Ca5V2BiO10 (P1)

The starting structure is that of Sr5Ni2BiO10 (I4/mmm), with Ni replaced by V, and Sr replaced by Ca.

VASP relaxed the atoms and the lattice in PBE+U, with PBE PAW potentials (O, Ca_pv, V_pv, Bi), a 520 eV cutoff, Gaussian smearing of 0.05 eV, U = 3.25 eV on V d and 4×4×4 k-points along the computed cell's own vectors. r2SCAN was run once at that geometry, with no U, from the same starting spins. The spins are collinear and spin–orbit coupling is left out, so no moment has an orbital part. An atom's moment is the part within a sphere round it, so the atoms' moments needn't add up to the cell's. In a test, such moments on V to Ni lay typically 0.2 to 0.4 μB from measured ordered moments. In a test, a search of spin orders like the one below ended with antiparallel spins for three in four known antiferromagnets, and with parallel ones for seven in eight ferromagnets.

Computing times, on virtual CPUs of a shared Intel Xeon server
Method | k-points | Work | Runs | Total CPU time
PBE+U (VASP) | 4×4×4 | 1 cell of 18 atoms, relaxed | 35 | 15 h
r2SCAN (VASP) | 4×4×4 | 1 cell of 18 atoms, fixed geometry | 1 | 5 h
A total includes any relaxation, mostly from another method's geometry, and further runs for band edges, spin states, other properties or references, whose cells and meshes can differ.

The PBE+U formation energy is against the pure elements, each relaxed by the same method but with no U on V. It includes the fitted corrections of Wang et al. (2021) that the Materials Project uses: −0.687 eV for each O and −1.700 eV for each V. In a test on known compounds, such values lay typically 0.05 eV per atom from measured enthalpies, and over 0.18 in one case of ten. It doesn't show whether the crystal is stable against other compounds.

The crystal is triclinic (P1). Its 18-atom cell in fractional coordinates:
a, b, c = 5.469, 5.33, 9.319 Å; α, β, γ = 106.31°, 72.81°, 90.59°
O 0.5739 0.9533 0.4781
O 0.9343 0.5541 0.5245
O 0.4718 0.4437 0.4744
O 0.0398 0.0653 0.5251
O 0.9273 0.1527 0.259
O 0.1831 0.8523 0.745
O 0.3197 0.6593 0.2639
O 0.5838 0.3518 0.7365
O 0.927 0.5002 0.0026
O 0.5508 0.9379 0.9984
Ca 0.9777 0.9976 0.001
Ca 0.3364 0.1287 0.2936
Ca 0.8739 0.6242 0.2927
Ca 0.6266 0.8747 0.7098
Ca 0.1663 0.3773 0.7092
V 0.2522 0.7565 0.5062
V 0.7574 0.2508 0.4963
Bi 0.5265 0.5265 0.0017

Spin moments in μB, in the same order of atoms:
PBE+U: −0.03 −0.03 0.00 0.00 0.01 0.00 0.00 0.00 0.00 0.00 0.00 0.01 0.00 0.00 0.01 1.80 1.07 0.00
r2SCAN: −0.04 −0.04 −0.01 −0.01 0.02 0.01 0.00 0.01 0.00 0.00 0.00 0.01 0.00 0.00 0.01 1.64 1.17 0.01

Net spin moment of the 18-atom cell: PBE+U gives 3.00 μB, r2SCAN gives 3.00 μB
Formation energy: PBE+U gives −2.856 eV/atom
Volume: PBE+U gives 13.79 Å³ per atom

In PBE+U the state given has parallel spins, and a gap at the computed k-points. Its spins started with sizes of 3 μB on V. The crystal was first relaxed from a start with parallel spins, and one other pattern of signs was then tried at that geometry. The first state was taken further. The other had antiparallel spins that cancel, and lay 203 meV per atom of V above it. An order that wasn't tried may lie lower. While the symmetry was kept, the lowest of these states had partly filled d levels and no gap. So it was relaxed again with no symmetry, which lets the d orbitals fill otherwise. That lowered it by 59 meV per atom, and gave the structure and values here. The orders weren't compared again. Any distortions of under 0.02 Å were then averaged out. The crystal started in the space group I4/mmm and ended in P1. That change may belong to this one state at 0 K, and need not be seen in a sample.